Computed properties of CsInS2 (I-42d)

This crystal was derived from KInS2 (I-42d; itself made from KInSe2 by substitution) by replacing K by Cs.

The geometry is from PBEsol (VASP, 450 eV cutoff) under symmetry constraints. Single-point runs followed with the hybrid HSE06@PBE (GPAW). Values from the machine-learned potential PET-OMAD-S follow a separate relaxation.

Computing times, on virtual CPUs of a shared server
Method | k-points | One run
PBEsol (VASP) | 5×5×5 | not given
HSE06@PBE (GPAW) | 3×3×3 | 2.8 min on 2 CPUs
PET-OMAD-S | n/a | 2.2 s on 1 CPU
One run is the wall time to compute the 8-atom cell from scratch, at fixed geometry with those k-points, plus any analysis of its bands, orbitals and charges, which differs between methods.

The formation energy's elemental references include the S8 molecule.

The crystal is tetragonal (I-42d). Its primitive cell in POSCAR format:
CsInS2
1.0
-3.7806 3.7806 4.3955
3.7806 -3.7806 4.3955
3.7806 3.7806 -4.3955
S Cs In
4 2 2
Direct
0.375 0.4729 0.5979
0.875 0.7771 0.4021
0.5271 0.125 0.9021
0.2229 0.625 0.0979
0 0 0
0.75 0.25 0.5
0.5 0.5 0
0.25 0.75 0.5

In has 4 S at 2.47 Å.

Property | Method and value
Band gap (eV) | PBEsol gives 1.91, HSE06@PBE gives 2.89
Formation energy (eV/atom) | PBEsol gives −0.941, PET-OMAD-S gives −0.942
Volume per atom (Å³) | PBEsol gives 31.41, PET-OMAD-S gives 31.32
Bulk modulus (GPa) | PET-OMAD-S gives 25
Harmonic-mean electron mass (m_e) | PBEsol gives 0.349
Harmonic-mean hole mass (m_e) | PBEsol gives 0.97

In PBEsol the gap is direct; the valence edge is mainly S p; the conduction edge is mainly S p, In s and S s.

At 0 K, PET-OMAD-S finds it unstable, with imaginary vibration in a supercell of 64 atoms (down to 26i cm⁻¹).